Relaxed structures: GeO2

In GeO2, every O atom was replaced by S, Se or Te. Each began in the structure of GeO2, and the atoms and the lattice relaxed within its symmetry.

GeO2 (P41212), relaxed in r2SCAN50+SOC (our DFT code):
{"group": "P4_12_12", "cell": {"a": 5.04, "c": 7.107}, "sites": [["Ge", "4a", 0.1814, 0.1814, 0], ["O", "8b", 0.1474, 0.7702, 0.4486]]}

GeS2 (P41212), relaxed in HSE06 (our DFT code):
{"group": "P4_12_12", "cell": {"a": 5.939, "c": 8.306}, "sites": [["Ge", "4a", 0.1721, 0.1721, 0], ["S", "8b", 0.2042, 0.785, 0.487]]}

GeS2 (P41212), relaxed in LDA (VASP):
{"group": "P4_12_12", "cell": {"a": 5.762, "c": 7.88}, "sites": [["Ge", "4a", 0.1589, 0.1589, 0], ["S", "8b", 0.2086, 0.7726, 0.0012]]}

GeS2 (P41212), relaxed in r2SCAN50+SOC (our DFT code):
{"group": "P4_12_12", "cell": {"a": 5.86, "c": 8.136}, "sites": [["Ge", "4a", 0.1702, 0.1702, 0], ["S", "8b", 0.2064, 0.7851, 0.4889]]}

GeSe2 (P41212), relaxed in r2SCAN50+SOC (our DFT code):
{"group": "P4_12_12", "cell": {"a": 6.162, "c": 8.578}, "sites": [["Ge", "4a", 0.1683, 0.1683, 0], ["Se", "8b", 0.2129, 0.7865, 0.4921]]}

GeTe2 (P41212), relaxed in LDA (VASP):
{"group": "P4_12_12", "cell": {"a": 6.416, "c": 8.832}, "sites": [["Ge", "4a", 0.1356, 0.1356, 0], ["Te", "8b", 0.2007, 0.73, 0.9876]]}

GeTe2 (P41212), relaxed in r2SCAN+rVV10 (our DFT code):
{"group": "P4_12_12", "cell": {"a": 6.588, "c": 9.229}, "sites": [["Ge", "4a", 0.1499, 0.1499, 0], ["Te", "8b", 0.2093, 0.7552, 0.9988]]}

GeTe2 (P41212), relaxed in r2SCAN50+SOC (our DFT code):
{"group": "P4_12_12", "cell": {"a": 6.625, "c": 9.461}, "sites": [["Ge", "4a", 0.1634, 0.1634, 0], ["Te", "8b", 0.214, 0.7757, 0.0071]]}
